Relaxed structures: LaIrGa3

Films of LaIrGa3 with (100) faces were cut to different thicknesses. Each has the bulk's composition, and bare surfaces. The in-plane lattice was held at the bulk's, and all atoms relaxed.

LaIrGa3 (I4mm), relaxed in PBEsol (GPAW):
{"group": "I4mm", "cell": {"a": 4.298, "c": 10.6}, "sites": [["Ga", "2a", 0, 0, 0.4055], ["Ga", "4b", 0, 0.5, 0.2538], ["Ir", "2a", 0, 0, 0.6346], ["La", "2a", 0, 0, 0.0013]]}

The (100) surface of LaIrGa3 (I4mm), 4.3 Å film, relaxed in r2SCAN (VASP):
10
Lattice="10.5834 0 0 0 4.3327 0 0 0 15.1494" pbc="T T F"
Ga 8.198 0 6.09
Ga 9.602 2.166 6.296
Ga 2.543 0 6.612
La 5.286 2.166 6.577
Ir 1.347 2.166 7.148
Ir 6.639 0 8.002
Ga 7.835 2.166 8.537
La 10.578 0 8.572
Ga 4.311 0 8.853
Ga 2.907 2.166 9.059

The (100) surface of LaIrGa3 (I4mm), 4.3 Å film, relaxed in PBEsol (GPAW):
10
Lattice="10.5976 0 0 0 4.2985 0 0 0 15.1494" pbc="T T F"
Ga 8.19 0 6.103
Ga 9.649 2.149 6.187
Ga 2.581 0 6.686
La 5.249 2.149 6.685
Ir 1.344 2.149 7.129
Ir 6.642 0 8.02
La 10.548 0 8.464
Ga 7.88 2.149 8.463
Ga 4.35 0 8.962
Ga 2.891 2.149 9.047

The (100) surface of LaIrGa3 (I4mm), 6.4 Å film, relaxed in r2SCAN (VASP):
15
Lattice="10.5834 0 0 0 4.3327 0 0 0 17.2988" pbc="T T F"
Ga 2.622 0 6.311
Ga 9.549 2.166 6.441
Ga 8.056 0 6.6
Ir 1.422 2.166 6.552
La 5.344 2.166 6.707
La 0.208 0 8.649
Ga 4.132 0 8.649
Ir 6.582 0 8.649
Ga 2.69 2.166 8.649
Ga 8.04 2.166 8.649
La 5.344 2.166 10.592
Ga 8.056 0 10.698
Ir 1.422 2.166 10.747
Ga 9.549 2.166 10.858
Ga 2.622 0 10.988

The (100) surface of LaIrGa3 (I4mm), 6.4 Å film, relaxed in PBEsol (GPAW):
15
Lattice="10.5976 0 0 0 4.2985 0 0 0 17.2988" pbc="T T F"
Ga 2.629 0 6.345
Ga 9.566 2.149 6.416
Ga 8.04 0 6.59
Ir 1.409 2.149 6.575
La 5.359 2.149 6.752
La 0.214 0 8.649
Ga 4.147 0 8.649
Ir 6.593 0 8.649
Ga 2.709 2.149 8.649
Ga 8.074 2.149 8.649
La 5.359 2.149 10.547
Ga 8.04 0 10.709
Ir 1.409 2.149 10.724
Ga 9.566 2.149 10.882
Ga 2.629 0 10.953

The (100) surface of LaIrGa3 (I4mm), 8.6 Å film, relaxed in r2SCAN (VASP):
20
Lattice="10.5834 0 0 0 4.3327 0 0 0 19.4481" pbc="T T F"
Ga 8.104 0 6.334
Ga 9.595 2.166 6.282
Ga 2.629 0 6.401
Ir 1.463 2.166 6.723
La 5.265 2.166 6.701
Ir 6.652 0 8.344
La 0.131 0 8.508
Ga 7.976 2.166 8.533
Ga 4.227 0 8.779
Ga 2.621 2.166 8.91
Ga 7.913 0 10.538
Ga 9.519 2.166 10.669
Ga 2.685 0 10.915
La 5.422 2.166 10.94
Ir 1.36 2.166 11.104
Ir 6.755 0 12.725
La 10.557 0 12.747
Ga 7.921 2.166 13.047
Ga 2.812 2.166 13.114
Ga 4.303 0 13.166

The (100) surface of LaIrGa3 (I4mm), 8.6 Å film, relaxed in PBEsol (GPAW):
20
Lattice="10.5976 0 0 0 4.2985 0 0 0 19.4481" pbc="T T F"
Ga 8.108 0 6.33
Ga 9.64 2.149 6.267
Ga 2.654 0 6.45
Ir 1.465 2.149 6.774
La 5.227 2.149 6.757
Ir 6.643 0 8.323
La 0.14 0 8.505
Ga 7.985 2.149 8.483
Ga 4.235 0 8.827
Ga 2.63 2.149 8.954
Ga 7.929 0 10.494
Ga 9.534 2.149 10.621
La 5.438 2.149 10.943
Ga 2.686 0 10.965
Ir 1.344 2.149 11.125
Ir 6.764 0 12.675
La 10.526 0 12.691
Ga 7.953 2.149 12.998
Ga 2.81 2.149 13.118
Ga 4.342 0 13.182
